RbHgBr3 (Pm-3m)

This crystal was derived from CsSnBr3 (Pm-3m) by replacing Cs by Rb, then replacing Sn by Hg.

We optimised the atoms and lattice with plane-wave PBE in GPAW, keeping the symmetry. For comparison we relaxed it with the machine-learned potential PET-OMat-S and PBEsol (VASP).

Computing times, on virtual CPUs of a shared server
Method | k-points | One run
PBE (GPAW) | 6×6×6 | 67 s on 2 CPUs
PBEsol (VASP) | 6×6×6 | not given
TPSS (VASP) | 6×6×6 | not given
PET-OMat-S | n/a | under 1 s on 1 CPU
One run is the wall time to compute the 5-atom cell from scratch, at fixed geometry with those k-points, plus any analysis of its bands, orbitals and charges, which differs between methods.

A machine-learned potential finds that this structure, once disturbed, distorts and gains at least 46 meV per atom. The density of states is a broadened average over interpolated bands, and can be 20% or more from the value at the Fermi level itself. The formation energy's elemental references include the Br2 molecule.

The crystal is cubic (Pm-3m). Its primitive cell in POSCAR format:
RbHgBr3
1.0
-3.9948 -2.3057 3.2622
3.9948 -2.3077 3.2607
0.0018 4.6124 3.2622
Br Hg Rb
3 1 1
Direct
0.5 0 0.5
0.5 0.5 0
0 0.5 0.5
0.5 0.5 0.5
0 0 0

Formation energy (eV/atom): PBE gives −1.062, PET-OMat-S gives −1.073, PBEsol gives −1.089
Volume per atom (Å³): PBE gives 36.06, PET-OMat-S gives 36.03, PBEsol gives 33.66
Bulk modulus (GPa): PBE gives 24, PET-OMat-S gives 22
Density of states at E_F (states/eV per atom): PBE gives 0.13, PBEsol gives 0.15
Shear modulus (GPa): PBE gives 8, PET-OMat-S gives 8
Debye temperature from elasticity (K): PBE gives 130, PET-OMat-S gives 127
Highest phonon at Γ (cm⁻¹): PBE gives 134, PET-OMat-S gives 131

It has no band gap in PBE, and the states at the Fermi level are mainly Br p. Local-orbital LDA in the program CP2K disagrees on the highest TO phonon at Γ, giving 172 cm⁻¹.

At 0 K, PBE finds no imaginary vibration at the zone centre, though PET-OMat-S finds it unstable, with imaginary vibration in a supercell of 40 atoms (down to 80i cm⁻¹).